Relaxed structures: La2Co3

A uniaxial stress strained La2Co3 along [100]. Positive strain is tensile. The atoms and the rest of the lattice relaxed, so that the only stress is the imposed one.

La2Co3 (Cmce), spin-polarized, relaxed in PBE (VASP):
{"group": "Cmce", "cell": {"a": 4.768, "b": 10.309, "c": 7.807}, "sites": [["Co", "4a", 0, 0, 0], ["Co", "8e", 0.25, 0.0875, 0.25], ["La", "8f", 0, 0.1506, 0.5888]]}

La2Co3 (Cmce), +1% uniaxial strain along [100], spin-polarized, relaxed in PBE (VASP):
{"group": "Cmce", "cell": {"a": 4.816, "b": 10.339, "c": 7.711}, "sites": [["Co", "4a", 0, 0, 0], ["Co", "8e", 0.25, 0.089, 0.25], ["La", "8f", 0, 0.1504, 0.5883]]}

La2Co3 (Cmce), +2% uniaxial strain along [100], spin-polarized, relaxed in PBE (VASP):
{"group": "Cmce", "cell": {"a": 4.864, "b": 10.38, "c": 7.609}, "sites": [["Co", "4a", 0, 0, 0], ["Co", "8e", 0.25, 0.0907, 0.25], ["La", "8f", 0, 0.1502, 0.5877]]}

La2Co3 (Cmce), +3% uniaxial strain along [100], spin-polarized, relaxed in PBE (VASP):
{"group": "Cmce", "cell": {"a": 4.912, "b": 10.415, "c": 7.514}, "sites": [["Co", "4a", 0, 0, 0], ["Co", "8e", 0.25, 0.0921, 0.25], ["La", "8f", 0, 0.1501, 0.5871]]}

La2Co3 (Cmce), +3% uniaxial strain along [100], other dimensions held, spin-polarized, relaxed in PBE (VASP):
{"group": "Cmce", "cell": {"a": 4.912, "b": 10.308, "c": 7.806}, "sites": [["Co", "4a", 0, 0, 0], ["Co", "8e", 0.25, 0.0846, 0.25], ["La", "8f", 0, 0.1512, 0.5882]]}
